Relaxed structures: Ti3W9Al4

Biaxial strain was applied to Ti3W9Al4 in the (001) plane. Positive strain is tensile. The atoms and the rest of the lattice relaxed, so that the only stress is the imposed one.

Ti3W9Al4 (C2), -0.8% biaxial strain in the (001) plane, relaxed in PBE (VASP):
{"group": "C2", "cell": {"a": 7.027, "b": 7.047, "c": 10.033, "beta": 90.13}, "sites": [["Al", "4c", 0.2479, 0.5009, 0.1237], ["Al", "4c", 0.2486, 0.4991, 0.6226], ["Ti", "2b", 0, 0.7518, 0.5], ["Ti", "4c", 0.1278, 0.3731, 0.873], ["W", "2a", 0, 0.7569, 0], ["W", "4c", 0.001, 0.7505, 0.7468], ["W", "4c", 0.124, 0.125, 0.1266], ["W", "4c", 0.1254, 0.1229, 0.6268], ["W", "4c", 0.1267, 0.3742, 0.3727]]}

Ti3W9Al4 (C2), +0.8% biaxial strain in the (001) plane, relaxed in PBE (VASP):
{"group": "C2", "cell": {"a": 7.14, "b": 7.161, "c": 9.946, "beta": 90.19}, "sites": [["Al", "4c", 0.2476, 0.501, 0.1237], ["Al", "4c", 0.2486, 0.4989, 0.6225], ["Ti", "2b", 0, 0.7519, 0.5], ["Ti", "4c", 0.1277, 0.3724, 0.8728], ["W", "2a", 0, 0.7585, 0], ["W", "4c", 0.0014, 0.7504, 0.7465], ["W", "4c", 0.1224, 0.1256, 0.1266], ["W", "4c", 0.125, 0.1228, 0.6266], ["W", "4c", 0.1265, 0.3736, 0.3724]]}

Ti3W9Al4 (C2), +1.6% biaxial strain in the (001) plane, relaxed in PBE (VASP):
{"group": "C2", "cell": {"a": 7.197, "b": 7.217, "c": 9.905, "beta": 90.23}, "sites": [["Al", "4c", 0.2474, 0.5012, 0.1237], ["Al", "4c", 0.2486, 0.4988, 0.6224], ["Ti", "2b", 0, 0.7519, 0.5], ["Ti", "4c", 0.1277, 0.3721, 0.8727], ["W", "2a", 0, 0.7596, 0], ["W", "4c", 0.0018, 0.7502, 0.7464], ["W", "4c", 0.1215, 0.1259, 0.1267], ["W", "4c", 0.1248, 0.1228, 0.6265], ["W", "4c", 0.1263, 0.3733, 0.3723]]}

Ti3W9Al4 (C2), +1.6% biaxial strain in the (001) plane, other dimensions held, relaxed in PBE (VASP):
{"group": "C2", "cell": {"a": 7.197, "b": 7.217, "c": 9.988, "beta": 90.16}, "sites": [["Al", "4c", 0.2476, 0.5011, 0.1238], ["Al", "4c", 0.2485, 0.4988, 0.6223], ["Ti", "2b", 0, 0.752, 0.5], ["Ti", "4c", 0.1279, 0.3722, 0.8726], ["W", "2a", 0, 0.7595, 0], ["W", "4c", 0.0016, 0.7506, 0.7467], ["W", "4c", 0.1219, 0.1257, 0.1269], ["W", "4c", 0.1249, 0.1227, 0.6267], ["W", "4c", 0.1267, 0.3732, 0.3722]]}
